Relaxed structures: WMo3Te8

Biaxial strain was applied to WMo3Te8 in the (001) plane. Positive strain is tensile. Indices refer to the conventional cell of the ordered crystal (Imm2). On the hexagonal axes of the simpler crystal in which Mo and W aren't told apart, (001) is of the type {10-10}. The atoms and the rest of the lattice relaxed, so that the only stress is the imposed one.

WMo3Te8 (Imm2), -1.2% biaxial strain in the (001) plane, relaxed in rev-vdW-DF2 (VASP):
{"group": "Imm2", "cell": {"a": 3.493, "b": 27.8, "c": 6.148}, "sites": [["Mo", "2b", 0, 0.5, 0.6677], ["Mo", "4d", 0, 0.25, 0.3332], ["Te", "4d", 0, 0.0656, 0.3342], ["Te", "4d", 0, 0.1846, 0.6652], ["Te", "4d", 0, 0.3154, 0.6653], ["Te", "4d", 0, 0.4345, 0.3354], ["W", "2a", 0, 0, 0.6658]]}

WMo3Te8 (Imm2), -2.4% biaxial strain in the (001) plane, relaxed in rev-vdW-DF2 (VASP):
{"group": "Imm2", "cell": {"a": 3.45, "b": 27.462, "c": 6.176}, "sites": [["Mo", "2b", 0, 0.5, 0.6679], ["Mo", "4d", 0, 0.25, 0.3332], ["Te", "4d", 0, 0.0664, 0.3355], ["Te", "4d", 0, 0.1838, 0.6638], ["Te", "4d", 0, 0.3162, 0.6639], ["Te", "4d", 0, 0.4337, 0.3368], ["W", "2a", 0, 0, 0.6657]]}

WMo3Te8 (Imm2), -3.6% biaxial strain in the (001) plane, relaxed in rev-vdW-DF2 (VASP):
{"group": "Imm2", "cell": {"a": 3.408, "b": 27.125, "c": 6.207}, "sites": [["Mo", "2b", 0, 0.5, 0.3318], ["Mo", "4d", 0, 0.25, 0.6669], ["Te", "4d", 0, 0.0673, 0.663], ["Te", "4d", 0, 0.183, 0.3377], ["Te", "4d", 0, 0.317, 0.3376], ["Te", "4d", 0, 0.4329, 0.6617], ["W", "2a", 0, 0, 0.3344]]}

WMo3Te8 (Imm2), -3.6% biaxial strain in the (001) plane, other dimensions held, relaxed in rev-vdW-DF2 (VASP):
{"group": "Imm2", "cell": {"a": 3.408, "b": 27.125, "c": 6.123}, "sites": [["Mo", "2b", 0, 0.5, 0.3319], ["Mo", "4d", 0, 0.25, 0.6669], ["Te", "4d", 0, 0.0676, 0.6641], ["Te", "4d", 0, 0.1827, 0.3367], ["Te", "4d", 0, 0.3173, 0.3366], ["Te", "4d", 0, 0.4326, 0.6626], ["W", "2a", 0, 0, 0.3343]]}
